Relaxed structures: TaPbS2

One point defect at a time was put into TaPbS2: S vacancy; Pb-on-S antisite; Ta interstitial. The perfect cell has 32 atoms. Its lattice was held, and the atoms relaxed.

A neutral Pb-on-S antisite in TaPbS2 (P63/mmc), 32-atom cell, relaxed in PBEsol:
32
Lattice="6.6419 0 0 -3.321 5.7521 0 0 0 17.751" pbc="T T T"
Pb 3.293 0.932 0.162
Pb -1.685 3.82 0.17
Pb 1.625 3.822 0.166
Pb -0.029 0.948 2.262
S 3.292 0.949 3.027
S -1.689 3.825 3.028
S 1.631 3.825 3.028
Ta 1.609 0.004 4.604
Ta 4.975 0.004 4.604
Ta -0.029 2.841 4.604
Ta 3.292 2.867 4.571
S -0.029 0.949 6.147
S 3.292 0.925 6.135
S -1.669 3.837 6.136
S 1.611 3.837 6.136
Pb 1.657 1.937 8.913
Pb 4.99 1.937 8.914
Pb 0.002 4.816 8.911
Pb 3.323 4.823 8.915
S 1.653 1.933 11.717
S 4.991 1.934 11.718
S 0.002 4.815 11.721
S 3.323 4.823 11.718
Ta 3.321 2.895 13.235
Ta 1.672 0.016 13.265
Ta 4.973 0.016 13.265
Ta 0.002 2.908 13.265
S 1.676 1.947 14.794
S 4.967 1.949 14.791
S 0.002 4.815 14.841
S 3.323 4.793 14.788
Pb -0.025 0.945 17.063

A neutral Ta interstitial in TaPbS2 (P63/mmc), 32-atom cell, relaxed in PBEsol:
33
Lattice="6.6419 0 0 -3.321 5.7521 0 0 0 17.751" pbc="T T T"
Pb 0.004 0.777 0.035
Pb 3.325 0.783 0.028
Pb -1.659 3.654 0.056
Pb 1.666 3.654 0.056
S 0.004 0.752 2.836
S 3.325 0.752 2.832
S -1.654 3.65 2.854
S 1.662 3.651 2.854
Ta 0.004 2.651 4.379
Ta 3.325 2.652 4.372
Ta -1.653 5.591 4.399
Ta 1.66 5.591 4.399
S -1.662 3.645 5.867
S 1.67 3.646 5.868
S 0.004 0.759 5.97
S 3.325 0.773 5.968
Pb -1.429 3.063 8.432
Pb 1.424 3.062 8.431
Pb 3.318 5.719 9.127
Pb 3.318 0.262 9.154
Ta 3.318 2.943 10.464
S 1.647 2.017 11.936
S 4.987 2.017 11.937
S -0.004 4.925 11.921
S 3.317 4.927 11.948
Ta 1.68 0.111 13.498
Ta 4.954 0.11 13.498
Ta -0.004 3.02 13.48
Ta 3.317 2.985 13.505
S 1.647 2.036 15.043
S 4.987 2.036 15.044
S 3.317 4.913 15.039
S -0.004 4.908 15.054
